Relaxed structures: V2RuFe

Biaxial strain was applied to V2RuFe in the (100) plane. Positive strain is tensile. The atoms and the rest of the lattice relaxed, so that the only stress is the imposed one.

V2RuFe (P4/mmm), -1.6% biaxial strain in the (100) plane, spin-polarized, relaxed in PBEsol (VASP):
{"group": "Pmmm", "cell": {"a": 2.876, "b": 2.978, "c": 5.683}, "sites": [["Fe", "1a", 0, 0, 0], ["Ru", "1c", 0, 0, 0.5], ["V", "2t", 0.5, 0.5, 0.2355]]}

V2RuFe (P4/mmm), -0.8% biaxial strain in the (100) plane, spin-polarized, relaxed in PBEsol (VASP):
{"group": "Pmmm", "cell": {"a": 2.9, "b": 2.95, "c": 5.729}, "sites": [["Fe", "1a", 0, 0, 0], ["Ru", "1c", 0, 0, 0.5], ["V", "2t", 0.5, 0.5, 0.2354]]}

V2RuFe (P4/mmm), +0.8% biaxial strain in the (100) plane, spin-polarized, relaxed in PBEsol (VASP):
{"group": "Pmmm", "cell": {"a": 2.898, "b": 2.947, "c": 5.822}, "sites": [["Fe", "1a", 0, 0, 0], ["Ru", "1c", 0, 0, 0.5], ["V", "2t", 0.5, 0.5, 0.2354]]}

V2RuFe (P4/mmm), +1.6% biaxial strain in the (100) plane, spin-polarized, relaxed in PBEsol (VASP):
{"group": "Pmmm", "cell": {"a": 2.875, "b": 2.97, "c": 5.868}, "sites": [["Fe", "1a", 0, 0, 0], ["Ru", "1c", 0, 0, 0.5], ["V", "2t", 0.5, 0.5, 0.2356]]}

V2RuFe (P4/mmm), +1.6% biaxial strain in the (100) plane, other dimensions held, spin-polarized, relaxed in PBEsol (VASP):
{"group": "Pmmm", "cell": {"a": 2.923, "b": 2.97, "c": 5.868}, "sites": [["Fe", "1a", 0, 0, 0], ["Ru", "1c", 0, 0, 0.5], ["V", "2t", 0.5, 0.5, 0.236]]}
